Relaxed structures: CaZn2As2

In CaZn2As2, every Zn atom was replaced by Mg or Cd. Each began in the structure of CaZn2As2, and the atoms and the lattice relaxed within its symmetry.

CaCd2As2 (P-3m1), held on the lattice of CaZn2As2, relaxed in PBEsol (VASP):
{"group": "P-3m1", "cell": {"a": 4.125, "c": 6.914}, "sites": [["As", "2d", "1/3", "2/3", 0.2258], ["Ca", "1a", 0, 0, 0], ["Cd", "2d", "1/3", "2/3", 0.6282]]}

CaCd2As2 (P-3m1), held on the lattice of CaZn2As2, relaxed in r2SCAN (GPAW):
{"group": "P-3m1", "cell": {"a": 4.144, "c": 7.0}, "sites": [["As", "2d", "1/3", "2/3", 0.2294], ["Ca", "1a", 0, 0, 0], ["Cd", "2d", "1/3", "2/3", 0.6281]]}
